Crystal record: Hf3Si3As8 (C2)

This crystal was derived from Hf3Si3N8 (C2; itself made from Si3N4 by substitution) by replacing N by As.

We optimised the atoms and lattice with plane-wave r2SCAN in VASP, keeping the symmetry. For comparison we relaxed it with PBEsol (VASP) and the machine-learned potential PET-OMat-S+D3(BJ).

Computing times, on virtual CPUs of a shared server
Method | k-points | One run
r2SCAN (VASP) | 4×4×4 | not given
r2SCAN (GPAW) | 4×4×4 | 7.7 min on 8 CPUs
PBEsol (VASP) | 4×4×4 | not given
rSCAN (VASP) | 4×4×4 | not given
HSE03 (VASP) | 2×2×3 | not given
PET-OMat-S+D3(BJ) | n/a | under 1 s on 1 CPU
One run is the wall time to compute the 14-atom cell from scratch, at fixed geometry with those k-points, plus any analysis of its bands, orbitals and charges, which differs between methods.

The crystal is monoclinic (C2). Its primitive cell in POSCAR format:
Hf3Si3As8
1.0
5.9537 -4.4597 0.3533
5.9537 4.4597 0.3533
-5.6063 0 5.5435
As Si Hf
8 3 3
Direct
0.0489 0.962 0.2385
0.9943 0.434 0.7238
0.5407 0.0487 0.7992
0.566 0.0057 0.2762
0.038 0.9511 0.7615
0.4329 0.5448 0.7412
0.9513 0.4593 0.2008
0.4552 0.5671 0.2588
0.2385 0.7615 0
0.7661 0.7439 0.3907
0.2561 0.2339 0.6093
0.7325 0.258 0.7439
0.2376 0.7624 0.5
0.742 0.2675 0.2561

Hf has 6 As at 2.62 to 2.77 Å.

Property | r2SCAN | PBEsol | PET-OMat-S+D3(BJ)
Formation energy (eV/atom) | −0.328 | −0.241 | −0.212
Volume per atom (Å³) | 22.29 | 21.47 | 21.68
Bulk modulus (GPa) | n/a | n/a | 67

It has no band gap in r2SCAN.

At 0 K, PET-OMat-S+D3(BJ) finds no imaginary vibration at the zone centre.